Computed properties of Co8PtIr (P3m1)

Co8PtIr was modelled from Co8NiAg (P3m1; itself made from Co by substitution) by replacing Ag by Ir, then replacing Ni by Pt.

How was it computed?
The geometry is from PBEsol (VASP, 450 eV cutoff) under symmetry constraints. Single-point runs followed with r2SCAN (VASP). Values from the machine-learned potential SevenNet-0 follow a separate relaxation.

Computing times, on virtual CPUs of a shared Intel Xeon server
Method | k-points | One run
PBEsol (VASP) | 14×14×2 | not given
r2SCAN (VASP) | 14×14×2 | not given
mTASK (VASP) | 14×14×2 | not given
SevenNet-0 | n/a | under 1 s on 1 CPU
PBEsol+DMFT (w2dynamics) | 20×20×2 | 19 min on 16 CPUs
One run is the wall time to compute the 10-atom cell from scratch, at fixed geometry with those k-points, plus any analysis of its bands, orbitals and charges, which differs between methods. DMFT's k-points and times are for primitive cells, which can have fewer atoms, and one run covers its bands and all the iterations of its loop.

The density of states is a broadened average over interpolated bands, and can be 20% or more from the value at the Fermi level itself. The spins were started parallel, and another order may lie lower.

Where are the atoms?
The crystal is trigonal (P3m1). Its primitive cell in POSCAR format:
Co8PtIr
1.0
0 -2.2241 1.2841
0 2.2241 1.2841
-20.125 0 0
Co Pt Ir
8 1 1
Direct
0.6667 0.3333 0.16
0.3333 0.6667 0.2548
0.6667 0.3333 0.3515
0.3333 0.6667 0.4466
0.6667 0.3333 0.5434
0.3333 0.6667 0.6376
0.3333 0.6667 0.8555
0.6667 0.3333 0.9493
0.6667 0.3333 0.7465
0.3333 0.6667 0.0548

What does the calculation predict?
Property | PBEsol | SevenNet-0 | r2SCAN
Formation energy (eV/atom) | 0.056 | 0.049 | n/a
Spin moment per atom (μB) | 1.36 | n/a | 1.50
Volume per atom (Å³) | 11.50 | 11.98 | n/a
Bulk modulus (GPa) | n/a | 224 | n/a
Density of states at E_F (states/eV per atom) | 0.93 | n/a | 0.74

It has no band gap in PBEsol, and the states at the Fermi level are mainly Co d. Dynamical mean-field theory (PBEsol+DMFT in w2dynamics; U = 7.3 eV and J = 0.88 eV on Co d) describes the paramagnet at 600 K. Such results depend on U and J. The paramagnet is a metal whose quasiparticles are damped, so its mass enhancement is rough. It has a mass enhancement of 2.3 and unscreened d moments of up to 1.0 μB.

What is known of its stability?
At 0 K, SevenNet-0 finds no imaginary vibration at the zone centre. In PBEsol it is unstable against its elements.